Triclinic W3Nb2MoRu3Ni3 from first principles

W3Nb2MoRu3Ni3 was derived from WMoRuNi (Pmmm) by replacing 66.7% of the Mo by Nb in an ordered pattern.

Structure relaxed by r2SCAN in a DFT program. Relaxed separately: the hybrid HSE06, PBEsol and the machine-learned potential PET-OMat-S.

Computing times, on virtual CPUs of a shared AMD EPYC server
Method | k-points | One run
r2SCAN | 7×7×5 | 1.8 min on 2 CPUs
PBEsol | 7×7×5 | 2.5 min on 1 CPU
r2SCAN+rVV10 | 7×7×5 | 62 s on 2 CPUs
HSE06 | 7×7×5 | 1.8 min on 8 CPUs
PET-OMat-S | n/a | under 1 s on 1 CPU
One run is the wall time to compute the 12-atom cell from scratch, at fixed geometry with those k-points, plus any analysis of its bands, orbitals and charges, which differs between methods.

The properties listed below are for a state with no moment on Ni. HSE06 tends to make a metal's bands too wide and its moments too large, so a GGA is often nearer to measurement. The density of states is a broadened average over interpolated bands, and can be 20% or more from the value at the Fermi level itself. A review of the runs doubts the density of states, as the average over energy may be far from the value at the Fermi level itself, and can even change the other way.

data_W3Nb2MoRu3Ni3
_symmetry_space_group_name_H-M 'P-1'
_symmetry_Int_Tables_number 2
_cell_length_a 5.409
_cell_length_b 5.426
_cell_length_c 6.657
_cell_angle_alpha 89.07
_cell_angle_beta 89.37
_cell_angle_gamma 60.45
loop_
_atom_site_label
_atom_site_fract_x
_atom_site_fract_y
_atom_site_fract_z
Ni1 0.6645 0.1658 0.331
Ni2 0 0.5 0
Mo1 0.5 0.5 0
Nb1 0.167 0.1613 0.3346
Ru1 0.5 0 0
Ru2 0.1679 0.6618 0.3313
W1 0 0 0
W2 0.3361 0.3402 0.6739

At 0 K, r2SCAN finds no imaginary vibration at the zone centre. Its r2SCAN energy of mixing from WMoRuNi and WNbRuNi in the Pmmm structure is −5 meV/atom.

Property | r2SCAN | HSE06 | PBEsol | PET-OMat-S
Formation energy (eV/atom) | −0.042 | −0.027 | −0.065 | −0.032
Volume per atom (Å³) | 14.16 | 14.00 | 13.95 | 14.46
Bulk modulus (GPa) | n/a | n/a | 277 | 247
Density of states within 0.4 eV of E_F (states/eV per atom) | 0.65 | 0.49 | 0.69 | n/a
Shear modulus (GPa) | n/a | n/a | 115 | 96
Debye temperature from elasticity (K) | n/a | n/a | 412 | 378

It has no band gap in r2SCAN. It has none in HSE06 either.